Relaxed structures: LaInS2

Biaxial strain was applied to LaInS2 in the (0001) plane. Positive strain is tensile. Indices refer to the conventional cell of the ordered crystal (R-3m). The atoms and the rest of the lattice relaxed, so that the only stress is the imposed one.

LaInS2 (R-3m), -3% biaxial strain in the (0001) plane, relaxed in HSE06 (VASP):
{"group": "R-3m", "cell": {"a": 4.118, "c": 22.874}, "sites": [["In", "3b", 0, 0, 0.5], ["La", "3a", 0, 0, 0], ["S", "6c", 0, 0, 0.2631]]}

LaInS2 (R-3m), -3% biaxial strain in the (0001) plane, relaxed in PBEsol (GPAW):
{"group": "R-3m", "cell": {"a": 4.062, "c": 22.395}, "sites": [["In", "3b", 0, 0, 0.5], ["La", "3a", 0, 0, 0], ["S", "6c", 0, 0, 0.2612]]}

LaInS2 (R-3m), -3% biaxial strain in the (0001) plane, relaxed in r2SCAN (VASP):
{"group": "R-3m", "cell": {"a": 4.123, "c": 22.833}, "sites": [["In", "3b", 0, 0, 0.5], ["La", "3a", 0, 0, 0], ["S", "6c", 0, 0, 0.2626]]}

LaInS2 (R-3m), -1.5% biaxial strain in the (0001) plane, relaxed in HSE06 (VASP):
{"group": "R-3m", "cell": {"a": 4.182, "c": 22.613}, "sites": [["In", "3b", 0, 0, 0.5], ["La", "3a", 0, 0, 0], ["S", "6c", 0, 0, 0.2637]]}

LaInS2 (R-3m), -1.5% biaxial strain in the (0001) plane, relaxed in PBEsol (GPAW):
{"group": "R-3m", "cell": {"a": 4.124, "c": 22.111}, "sites": [["In", "3b", 0, 0, 0.5], ["La", "3a", 0, 0, 0], ["S", "6c", 0, 0, 0.2619]]}

LaInS2 (R-3m), -1.5% biaxial strain in the (0001) plane, relaxed in r2SCAN (VASP):
{"group": "R-3m", "cell": {"a": 4.187, "c": 22.551}, "sites": [["In", "3b", 0, 0, 0.5], ["La", "3a", 0, 0, 0], ["S", "6c", 0, 0, 0.2632]]}

LaInS2 (R-3m), +1.5% biaxial strain in the (0001) plane, relaxed in HSE06 (VASP):
{"group": "R-3m", "cell": {"a": 4.309, "c": 22.036}, "sites": [["In", "3b", 0, 0, 0.5], ["La", "3a", 0, 0, 0], ["S", "6c", 0, 0, 0.2649]]}

LaInS2 (R-3m), +1.5% biaxial strain in the (0001) plane, relaxed in PBEsol (GPAW):
{"group": "R-3m", "cell": {"a": 4.25, "c": 21.466}, "sites": [["In", "3b", 0, 0, 0.5], ["La", "3a", 0, 0, 0], ["S", "6c", 0, 0, 0.2632]]}

LaInS2 (R-3m), +1.5% biaxial strain in the (0001) plane, relaxed in r2SCAN (VASP):
{"group": "R-3m", "cell": {"a": 4.314, "c": 21.932}, "sites": [["In", "3b", 0, 0, 0.5], ["La", "3a", 0, 0, 0], ["S", "6c", 0, 0, 0.2643]]}

LaInS2 (R-3m), +3% biaxial strain in the (0001) plane, relaxed in HSE06 (VASP):
{"group": "R-3m", "cell": {"a": 4.373, "c": 21.713}, "sites": [["In", "3b", 0, 0, 0.5], ["La", "3a", 0, 0, 0], ["S", "6c", 0, 0, 0.2653]]}

LaInS2 (R-3m), +3% biaxial strain in the (0001) plane, relaxed in PBEsol (GPAW):
{"group": "R-3m", "cell": {"a": 4.313, "c": 21.099}, "sites": [["In", "3b", 0, 0, 0.5], ["La", "3a", 0, 0, 0], ["S", "6c", 0, 0, 0.2637]]}

LaInS2 (R-3m), +3% biaxial strain in the (0001) plane, relaxed in r2SCAN (VASP):
{"group": "R-3m", "cell": {"a": 4.378, "c": 21.586}, "sites": [["In", "3b", 0, 0, 0.5], ["La", "3a", 0, 0, 0], ["S", "6c", 0, 0, 0.2648]]}

LaInS2 (R-3m), +3% biaxial strain in the (0001) plane, other dimensions held, relaxed in HSE06 (VASP):
{"group": "R-3m", "cell": {"a": 4.373, "c": 22.332}, "sites": [["In", "3b", 0, 0, 0.5], ["La", "3a", 0, 0, 0], ["S", "6c", 0, 0, 0.2663]]}

LaInS2 (R-3m), +3% biaxial strain in the (0001) plane, other dimensions held, relaxed in PBEsol (GPAW):
{"group": "R-3m", "cell": {"a": 4.313, "c": 21.802}, "sites": [["In", "3b", 0, 0, 0.5], ["La", "3a", 0, 0, 0], ["S", "6c", 0, 0, 0.2648]]}

LaInS2 (R-3m), +3% biaxial strain in the (0001) plane, other dimensions held, relaxed in r2SCAN (VASP):
{"group": "R-3m", "cell": {"a": 4.378, "c": 22.253}, "sites": [["In", "3b", 0, 0, 0.5], ["La", "3a", 0, 0, 0], ["S", "6c", 0, 0, 0.2658]]}
